Crystal record: VWNi8 (Pmmm)

VWNi8 was modelled from VNi4 (Immm) by making a 1 + 1 superlattice of V and W (010) planes.

Method
VASP relaxed the cell in r2SCAN, with PBE PAW potentials (V_sv, Ni, W_sv), a 500 eV cutoff, Gaussian smearing of 0.1 eV. A copy was also relaxed with PBEsol (VASP) and the machine-learned potential MACE-MPA-0.

Computing times, on virtual CPUs of a shared Intel Xeon server
Method | k-points | One run
r2SCAN (VASP) | 12×9×3 | not given
r2SCAN (GPAW) | 12×9×3 | 9.2 min on 8 CPUs
PBEsol (VASP) | 12×9×3 | not given
r2SCAN-L (VASP) | 12×9×3 | not given
r2SCAN+rVV10 (VASP) | 12×9×3 | not given
MACE-MPA-0 | n/a | under 1 s on 1 CPU
One run is the wall time to compute the 10-atom cell from scratch, at fixed geometry with those k-points, plus any analysis of its bands, orbitals and charges, which differs between methods.

The properties listed below are for a state with no moment on Ni. The density of states is a broadened average over interpolated bands, and can be 20% or more from the value at the Fermi level itself. The k-mesh alone can make changes of about 3% in the density of states, so its trend here is hardly resolved. A review of the runs doubts the density of states, as the average over energy may be far from the value at the Fermi level itself, and can even change the other way.

Structure
data_VWNi8
_symmetry_space_group_name_H-M 'Pmmm'
_symmetry_Int_Tables_number 47
_cell_length_a 2.539
_cell_length_b 3.541
_cell_length_c 12.485
_cell_angle_alpha 90
_cell_angle_beta 90
_cell_angle_gamma 90
loop_
_atom_site_label
_atom_site_fract_x
_atom_site_fract_y
_atom_site_fract_z
W1 0 0 0
V1 0.5 0.5 0.5
Ni1 0 0 0.2046
Ni2 0.5 0.5 0.303
Ni3 0 0 0.4005
Ni4 0.5 0.5 0.1066

Properties
Property | Method and value
Formation energy (eV/atom) | r2SCAN gives −0.012, PBEsol gives −0.073, MACE-MPA-0 gives −0.061
Volume per atom (Å³) | r2SCAN gives 11.22, PBEsol gives 11.11, MACE-MPA-0 gives 11.57
Bulk modulus (GPa) | MACE-MPA-0 gives 209
Density of states within 0.4 eV of E_F (states/eV per atom) | r2SCAN gives 1.35, PBEsol gives 1.39

It has no band gap in r2SCAN, and the states at the Fermi level are mainly Ni d.

Stability
At 0 K, MACE-MPA-0 finds no imaginary vibration in a supercell of 80 atoms.